Relaxed structures: Ag2CuAl5

Biaxial strain was applied to Ag2CuAl5 in the (010) plane. Positive strain is tensile. Indices refer to the conventional cell of the ordered crystal (Cmmm). On the tetragonal axes of the simpler crystal in which Al and Cu aren't told apart, (010) is of the type {001}. The atoms and the rest of the lattice relaxed, so that the only stress is the imposed one.

Ag2CuAl5 (Cmmm), relaxed in PBEsol (GPAW):
{"group": "Cmmm", "cell": {"a": 5.572, "b": 15.739, "c": 2.844}, "sites": [["Ag", "4i", 0, 0.2508, 0], ["Al", "2b", 0, 0.5, 0], ["Al", "8q", 0.2454, 0.1205, 0.5], ["Cu", "2a", 0, 0, 0]]}

Ag2CuAl5 (Cmmm), -0.75% biaxial strain in the (010) plane, relaxed in r2SCAN (VASP):
{"group": "Cmmm", "cell": {"a": 5.521, "b": 15.924, "c": 2.814}, "sites": [["Ag", "4i", 0, 0.2507, 0], ["Al", "2b", 0, 0.5, 0], ["Al", "8q", 0.246, 0.1187, 0.5], ["Cu", "2a", 0, 0, 0]]}

Ag2CuAl5 (Cmmm), -0.75% biaxial strain in the (010) plane, relaxed in PBEsol (GPAW):
{"group": "Cmmm", "cell": {"a": 5.531, "b": 15.817, "c": 2.822}, "sites": [["Ag", "4i", 0, 0.2508, 0], ["Al", "2b", 0, 0.5, 0], ["Al", "8q", 0.2456, 0.1202, 0.5], ["Cu", "2a", 0, 0, 0]]}

Ag2CuAl5 (Cmmm), -1.5% biaxial strain in the (010) plane, relaxed in r2SCAN (VASP):
{"group": "Cmmm", "cell": {"a": 5.479, "b": 16.008, "c": 2.793}, "sites": [["Ag", "4i", 0, 0.2508, 0], ["Al", "2b", 0, 0.5, 0], ["Al", "8q", 0.2462, 0.1184, 0.5], ["Cu", "2a", 0, 0, 0]]}

Ag2CuAl5 (Cmmm), -1.5% biaxial strain in the (010) plane, relaxed in PBEsol (GPAW):
{"group": "Cmmm", "cell": {"a": 5.489, "b": 15.897, "c": 2.8}, "sites": [["Ag", "4i", 0, 0.2508, 0], ["Al", "2b", 0, 0.5, 0], ["Al", "8q", 0.2459, 0.1199, 0.5], ["Cu", "2a", 0, 0, 0]]}

Ag2CuAl5 (Cmmm), -2.25% biaxial strain in the (010) plane, relaxed in r2SCAN (VASP):
{"group": "Cmmm", "cell": {"a": 5.437, "b": 16.094, "c": 2.771}, "sites": [["Ag", "4i", 0, 0.2509, 0], ["Al", "2b", 0, 0.5, 0], ["Al", "8q", 0.2463, 0.1181, 0.5], ["Cu", "2a", 0, 0, 0]]}

Ag2CuAl5 (Cmmm), -2.25% biaxial strain in the (010) plane, relaxed in PBEsol (GPAW):
{"group": "Cmmm", "cell": {"a": 5.447, "b": 15.989, "c": 2.779}, "sites": [["Ag", "4i", 0, 0.2509, 0], ["Al", "2b", 0, 0.5, 0], ["Al", "8q", 0.246, 0.1195, 0.5], ["Cu", "2a", 0, 0, 0]]}

Ag2CuAl5 (Cmmm), -2.25% biaxial strain in the (010) plane, other dimensions held, relaxed in r2SCAN (VASP):
{"group": "Cmmm", "cell": {"a": 5.437, "b": 15.847, "c": 2.771}, "sites": [["Ag", "4i", 0, 0.2507, 0], ["Al", "2b", 0, 0.5, 0], ["Al", "8q", 0.2464, 0.1185, 0.5], ["Cu", "2a", 0, 0, 0]]}

Ag2CuAl5 (Cmmm), -2.25% biaxial strain in the (010) plane, other dimensions held, relaxed in PBEsol (GPAW):
{"group": "Cmmm", "cell": {"a": 5.447, "b": 15.742, "c": 2.779}, "sites": [["Ag", "4i", 0, 0.2507, 0], ["Al", "2b", 0, 0.5, 0], ["Al", "8q", 0.246, 0.1199, 0.5], ["Cu", "2a", 0, 0, 0]]}
